Relaxed structures: Ga8N5P3

In Ga8N5P3, every Ga atom was replaced by Al or In. Each began in the structure of Ga8N5P3, and the atoms and the lattice relaxed within its symmetry.

Al8N5P3 (P3m1), held on the lattice of Ga8N5P3, relaxed in PBE (VASP):
{"group": "P3m1", "cell": {"a": 3.466, "c": 22.875}, "sites": [["Al", "1a", 0, 0, 0.0814], ["Al", "1a", 0, 0, 0.3899], ["Al", "1a", 0, 0, 0.6519], ["Al", "1a", 0, 0, 0.8668], ["Al", "1c", "2/3", "1/3", 0.2365], ["Al", "1c", "2/3", "1/3", 0.5433], ["Al", "1c", "2/3", "1/3", 0.7594], ["Al", "1c", "2/3", "1/3", 0.9741], ["N", "1a", 0, 0, 0.7363], ["N", "1a", 0, 0, 0.9513], ["N", "1c", "2/3", "1/3", 0.0587], ["N", "1c", "2/3", "1/3", 0.6285], ["N", "1c", "2/3", "1/3", 0.8439], ["P", "1a", 0, 0, 0.1891], ["P", "1a", 0, 0, 0.496], ["P", "1c", "2/3", "1/3", 0.3428]]}
